Relaxed structures: CdSn5O6

Sheets with different numbers of (001) layers were taken from layered CdSn5O6, stacked as in the bulk. Indices refer to the conventional cell of the ordered crystal (Pmm2). On the tetragonal axes of the simpler crystal in which Cd and Sn aren't told apart, (001) is of the type {001}. Each sheet stands free in vacuum, and its atoms and in-plane lattice relaxed.

CdSn5O6 (Pmm2), relaxed in LDA (SIESTA):
{"group": "Pmm2", "cell": {"a": 3.827, "b": 11.333, "c": 4.591}, "sites": [["Cd", "1b", 0, 0.5, 0.2585], ["O", "1a", 0, 0, 0.9827], ["O", "1d", 0.5, 0.5, 0.0236], ["O", "2g", 0, 0.327, 0.9988], ["O", "2h", 0.5, 0.1663, 0.9931], ["Sn", "1c", 0.5, 0, 0.7337], ["Sn", "2g", 0, 0.1643, 0.2427], ["Sn", "2h", 0.5, 0.3399, 0.766]]}

A sheet of CdSn5O6 (Pmm2), 1 layer, relaxed in r2SCAN+D3(BJ) (our DFT code):
12
Lattice="4.1135 0 0 0 10.6613 0 0 0 15.357" pbc="T T F"
Sn 2.057 3.441 6.563
Sn 2.057 7.22 6.563
Sn 2.057 0 6.685
O 0 3.347 7.497
O 0 7.314 7.497
O 0 0 7.7
O 2.057 5.331 7.77
O 2.057 1.739 7.967
O 2.057 8.922 7.967
Cd 0 5.331 8.456
Sn 0 1.783 8.929
Sn 0 8.879 8.929

A sheet of CdSn5O6 (Pmm2), 1 layer, relaxed in rVV10 (our DFT code):
12
Lattice="4.1972 0 0 0 10.9958 0 0 0 15.357" pbc="T T F"
Sn 2.099 3.536 6.561
Sn 2.099 7.46 6.561
Sn 2.099 0 6.658
O 0 3.458 7.522
O 0 7.537 7.522
O 0 0 7.679
O 2.099 5.498 7.751
O 2.099 1.785 7.965
O 2.099 9.211 7.965
Cd 0 5.498 8.434
Sn 0 1.816 8.953
Sn 0 9.18 8.953

A sheet of CdSn5O6 (Pmm2), 1 layer, relaxed in LDA (SIESTA):
12
Lattice="4.1392 0 0 0 10.6939 0 0 0 15.357" pbc="T T F"
Sn 2.07 3.423 6.563
Sn 2.07 7.271 6.563
Sn 2.07 0 6.681
O 0 3.353 7.501
O 0 7.341 7.501
O 0 0 7.67
O 2.07 5.347 7.746
O 2.07 1.739 8.003
O 2.07 8.955 8.003
Cd 0 5.347 8.37
Sn 0 1.768 8.96
Sn 0 8.926 8.96

A sheet of CdSn5O6 (Pmm2), 2 layers, relaxed in r2SCAN+D3(BJ) (our DFT code):
24
Lattice="3.9752 0 0 0 11.0627 0 0 0 20.1826" pbc="T T F"
Sn 1.988 0 6.597
Sn 1.988 3.644 6.626
Sn 1.988 7.419 6.626
O 0 0 7.664
O 0 3.532 7.667
O 0 7.531 7.667
O 1.988 5.531 7.754
O 1.988 1.777 7.868
O 1.988 9.285 7.868
Cd 0 5.531 8.687
Sn 0 1.8 8.881
Sn 0 9.263 8.881
Sn 1.988 0 11.356
Sn 1.988 3.643 11.422
Sn 1.988 7.42 11.422
O 0 3.546 12.41
O 0 7.517 12.41
O 0 0 12.478
O 1.988 1.831 12.61
O 1.988 9.231 12.61
O 1.988 5.531 12.683
Cd 0 5.531 13.427
Sn 0 1.812 13.669
Sn 0 9.251 13.669

A sheet of CdSn5O6 (Pmm2), 2 layers, relaxed in rVV10 (our DFT code):
24
Lattice="4.0828 0 0 0 11.3349 0 0 0 20.1826" pbc="T T F"
Sn 2.041 0 6.519
Sn 2.041 3.727 6.569
Sn 2.041 7.608 6.569
O 0 0 7.588
O 0 3.624 7.609
O 0 7.71 7.609
O 2.041 5.667 7.744
O 2.041 1.825 7.808
O 2.041 9.51 7.808
Cd 0 5.667 8.618
Sn 0 1.838 8.846
Sn 0 9.497 8.846
Sn 2.041 0 11.421
Sn 2.041 3.705 11.456
Sn 2.041 7.63 11.456
O 0 0 12.53
O 0 3.624 12.47
O 0 7.71 12.47
O 2.041 1.866 12.694
O 2.041 5.667 12.681
O 2.041 9.469 12.694
Cd 0 5.667 13.424
Sn 0 1.848 13.763
Sn 0 9.487 13.763

A sheet of CdSn5O6 (Pmm2), 2 layers, relaxed in LDA (SIESTA):
24
Lattice="3.9778 0 0 0 11.189 0 0 0 20.1826" pbc="T T F"
Sn 1.989 0 6.655
Sn 1.989 3.686 6.712
Sn 1.989 7.503 6.712
O 0 0 7.73
O 0 3.591 7.767
O 0 7.598 7.767
O 1.989 1.802 7.932
O 1.989 5.594 7.861
O 1.989 9.387 7.932
Cd 0 5.594 8.74
Sn 0 1.811 8.974
Sn 0 9.378 8.974
Sn 1.989 0 11.292
Sn 1.989 3.649 11.327
Sn 1.989 7.54 11.327
O 0 0 12.401
O 0 3.586 12.361
O 0 7.603 12.361
O 1.989 5.594 12.506
O 1.989 1.839 12.558
O 1.989 9.35 12.558
Cd 0 5.594 13.246
Sn 0 1.816 13.631
Sn 0 9.373 13.631
